Relaxed structures: SrRu2O6

The amount of Mg in SrRu2O6 was varied, by putting it in place of one Ru atom in cells of 27 and 18 atoms. In each cell the atoms and the lattice relaxed.

SrRu2O6 (P-31m), relaxed in MS-PBEl (VASP):
{"group": "P-31m", "cell": {"a": 5.287, "c": 5.243}, "sites": [["O", "6k", 0, 0.3839, 0.3033], ["Ru", "2d", "1/3", "2/3", 0.5], ["Sr", "1a", 0, 0, 0]]}

SrRu2O6 (P-31m), relaxed in vdW-DF2 (SIESTA):
{"group": "P-31m", "cell": {"a": 5.418, "c": 5.174}, "sites": [["O", "6k", 0, 0.3836, 0.2951], ["Ru", "2d", "1/3", "2/3", 0.5], ["Sr", "1a", 0, 0, 0]]}

Mg substituting for Ru in SrRu2O6 (P-31m), 16.7% Mg, relaxed in r2SCAN (VASP):
{"group": "R32", "cell": {"a": 9.042, "c": 15.609}, "sites": [["Mg", "3b", 0, 0, 0.5], ["O", "18f", 0.0698, 0.2128, 0.5749], ["O", "18f", 0.0784, 0.2068, 0.8966], ["O", "18f", 0.0796, 0.2087, 0.2317], ["Ru", "6c", 0, 0, 0.1668], ["Ru", "9e", 0, 0.3224, 0.5], ["Sr", "9d", 0, 0.6663, 0]]}

Mg substituting for Ru in SrRu2O6 (P-31m), 16.7% Mg, relaxed in PBEsol (Quantum ESPRESSO):
{"group": "R32", "cell": {"a": 9.022, "c": 15.458}, "sites": [["Mg", "3a", 0, 0, 0], ["O", "18f", 0.0709, 0.2141, 0.0757], ["O", "18f", 0.0792, 0.207, 0.3966], ["O", "18f", 0.0795, 0.2086, 0.7322], ["Ru", "6c", 0, 0, 0.3328], ["Ru", "9d", 0, 0.3229, 0], ["Sr", "9e", 0, 0.6665, 0.5]]}

Mg substituting for Ru in SrRu2O6 (P-31m), 16.7% Mg, relaxed in LDA (VASP):
{"group": "R32", "cell": {"a": 8.958, "c": 15.147}, "sites": [["Mg", "3b", 0, 0, 0.5], ["O", "18f", 0.0696, 0.212, 0.577], ["O", "18f", 0.0787, 0.2075, 0.8978], ["O", "18f", 0.0805, 0.2089, 0.2324], ["Ru", "6c", 0, 0, 0.1667], ["Ru", "9e", 0, 0.322, 0.5], ["Sr", "9d", 0, 0.6664, 0]]}

Mg substituting for Ru in SrRu2O6 (P-31m), 16.7% Mg, relaxed in MS-PBEl (VASP):
{"group": "R32", "cell": {"a": 9.101, "c": 15.953}, "sites": [["Mg", "3b", 0, 0, 0.5], ["O", "18f", 0.0707, 0.2148, 0.5735], ["O", "18f", 0.0784, 0.2083, 0.2312], ["O", "18f", 0.0787, 0.2064, 0.8952], ["Ru", "6c", 0, 0, 0.1673], ["Ru", "9e", 0, 0.3237, 0.5], ["Sr", "9d", 0, 0.6663, 0]]}

Mg substituting for Ru in SrRu2O6 (P-31m), 16.7% Mg, relaxed in vdW-DF2 (SIESTA):
{"group": "R32", "cell": {"a": 9.321, "c": 15.737}, "sites": [["Mg", "3a", 0, 0, 0], ["O", "18f", 0.0712, 0.213, 0.0756], ["O", "18f", 0.0791, 0.2082, 0.7336], ["O", "18f", 0.0791, 0.2064, 0.3984], ["Ru", "6c", 0, 0, 0.3333], ["Ru", "9d", 0, 0.3229, 0], ["Sr", "9e", 0, 0.6673, 0.5]]}

Mg substituting for Ru in SrRu2O6 (P-31m), 25% Mg, relaxed in r2SCAN (VASP):
{"group": "P312", "cell": {"a": 5.236, "c": 10.364}, "sites": [["Mg", "1c", "1/3", "2/3", 0], ["O", "6l", 0.3838, 0, 0.4013], ["O", "6l", 0.3962, 0.0254, 0.8967], ["Ru", "1d", "1/3", "2/3", 0.5], ["Ru", "1e", "2/3", "1/3", 0], ["Ru", "1f", "2/3", "1/3", 0.5], ["Sr", "2g", 0, 0, 0.2421]]}

Mg substituting for Ru in SrRu2O6 (P-31m), 25% Mg, relaxed in PBEsol (Quantum ESPRESSO):
{"group": "P312", "cell": {"a": 5.221, "c": 10.303}, "sites": [["Mg", "1c", "1/3", "2/3", 0], ["O", "6l", 0.3836, 0, 0.4011], ["O", "6l", 0.3916, 0.0267, 0.8964], ["Ru", "1d", "1/3", "2/3", 0.5], ["Ru", "1e", "2/3", "1/3", 0], ["Ru", "1f", "2/3", "1/3", 0.5], ["Sr", "2g", 0, 0, 0.2421]]}

Mg substituting for Ru in SrRu2O6 (P-31m), 25% Mg, relaxed in LDA (VASP):
{"group": "P312", "cell": {"a": 5.188, "c": 10.069}, "sites": [["Mg", "1c", "1/3", "2/3", 0], ["O", "6l", 0.3836, 0, 0.3995], ["O", "6l", 0.3929, 0.0252, 0.8947], ["Ru", "1d", "1/3", "2/3", 0.5], ["Ru", "1e", "2/3", "1/3", 0], ["Ru", "1f", "2/3", "1/3", 0.5], ["Sr", "2g", 0, 0, 0.2429]]}

Mg substituting for Ru in SrRu2O6 (P-31m), 25% Mg, relaxed in MS-PBEl (VASP):
{"group": "P312", "cell": {"a": 5.268, "c": 10.617}, "sites": [["Mg", "1c", "1/3", "2/3", 0], ["O", "6l", 0, 0.3838, 0.4032], ["O", "6l", 0.3954, 0.0267, 0.8986], ["Ru", "1d", "1/3", "2/3", 0.5], ["Ru", "1e", "2/3", "1/3", 0], ["Ru", "1f", "2/3", "1/3", 0.5], ["Sr", "2g", 0, 0, 0.2417]]}

Mg substituting for Ru in SrRu2O6 (P-31m), 25% Mg, relaxed in vdW-DF2 (SIESTA):
{"group": "P312", "cell": {"a": 5.393, "c": 10.469}, "sites": [["Mg", "1c", "1/3", "2/3", 0], ["O", "6l", 0, 0.3832, 0.3989], ["O", "6l", 0.3937, 0.0241, 0.8948], ["Ru", "1d", "1/3", "2/3", 0.5], ["Ru", "1e", "2/3", "1/3", 0], ["Ru", "1f", "2/3", "1/3", 0.5], ["Sr", "2g", 0, 0, 0.2439]]}
